Computed properties of Na2Cu2SeTe (P4mm)

The starting structure is that of NaCuSe (P4/nmm), with half of the Se replaced by Te in one ordered arrangement.

How was it computed?
The geometry is from LDA (VASP, 520 eV cutoff) under symmetry constraints. Single-point runs followed with the hybrid HSE06 (VASP) and SCAN (VASP). Values from the machine-learned potential PET-OMat-S follow a separate relaxation.

Computing times, on virtual CPUs of a shared server
Method | k-points | One run
LDA (VASP) | 7×7×4 | 2.2 min on 1 CPU
SCAN (VASP) | 7×7×4 | 6.8 min on 2 CPUs
HSE06 (VASP) | 4×4×2 | 5 min on 6 CPUs
PET-OMat-S | n/a | under 1 s on 1 CPU
One run is the wall time to compute the 6-atom cell from scratch, at fixed geometry with those k-points, plus any analysis of its bands, orbitals and charges, which differs between methods.

Spin-orbit coupling is left out of the properties listed below, though the crystal holds Te.

Where are the atoms?
data_Na2Cu2SeTe
_symmetry_space_group_name_H-M 'P4mm'
_symmetry_Int_Tables_number 99
_cell_length_a 4.125
_cell_length_b 4.125
_cell_length_c 6.837
_cell_angle_alpha 90
_cell_angle_beta 90
_cell_angle_gamma 90
loop_
_atom_site_label
_atom_site_fract_x
_atom_site_fract_y
_atom_site_fract_z
Na1 0.5 0.5 0.1753
Na2 0 0 0.8463
Cu1 0 0.5 0.4875
Se1 0 0 0.28
Te1 0.5 0.5 0.7233

What does the calculation predict?
Band gap (eV): LDA gives 0.24, HSE06 gives 1.40, SCAN gives 0.76
Formation energy (eV/atom): LDA gives −0.522, PET-OMat-S gives −0.528
Volume per atom (Å³): LDA gives 19.39, PET-OMat-S gives 21.06

The LDA gap is so narrow that the bands may be crossed or inverted.

What is known of its stability?
At 0 K, PET-OMat-S finds it unstable, with imaginary vibration at the zone centre (down to 26i cm⁻¹).